Computed properties of NbHf2O6 (P42/mnm)

This crystal was modelled from NbMo2O6 (P42/mnm) by replacing Mo by Hf.

Method
r2SCAN: meta-GGA DFT (VASP), gave the structure
PBEsol: plane-wave DFT (VASP), relaxed for itself

Computing times, on virtual CPUs of a shared AMD EPYC server
Method | k-points | One run
r2SCAN (VASP) | 6×6×4 | not given
r2SCAN (GPAW) | 6×6×4 | 6.6 min on 8 CPUs
PBEsol (VASP) | 6×6×4 | not given
One run is the wall time to compute the 18-atom cell from scratch, at fixed geometry with those k-points, plus any analysis of its bands, orbitals and charges, which differs between methods.

The density of states is a broadened average over interpolated bands, and can be 20% or more from the value at the Fermi level itself.

Properties
Method | Formation energy (eV/atom) | Volume per atom (Å³) | Density of states within 0.4 eV of E_F (states/eV per atom)
r2SCAN | −3.457 | 12.24 | 0.52
PBEsol | −3.233 | 12.14 | 0.57

It has no band gap in r2SCAN, and the states at the Fermi level are mainly Nb d. The machine-learned potential MACE-MPA-0 has no result, as it relaxes the parent to another structure. PBEsol+DMFT in the program w2dynamics has no result, as its self-consistent loop didn't settle.

Structure
The crystal is tetragonal (P42/mnm). Its primitive cell in fractional coordinates:
a, b, c = 4.809, 4.809, 9.528 Å; α, β, γ = 90°, 90°, 90°
O 0.2976 0.2976 0
O 0.7024 0.7024 0
O 0.2024 0.7976 0.5
O 0.7976 0.2024 0.5
O 0.3027 0.3027 0.333
O 0.6973 0.6973 0.667
O 0.1973 0.8027 0.833
O 0.8027 0.1973 0.167
O 0.6973 0.6973 0.333
O 0.3027 0.3027 0.667
O 0.8027 0.1973 0.833
O 0.1973 0.8027 0.167
Nb 0 0 0
Nb 0.5 0.5 0.5
Hf 0 0 0.3306
Hf 0 0 0.6694
Hf 0.5 0.5 0.8306
Hf 0.5 0.5 0.1694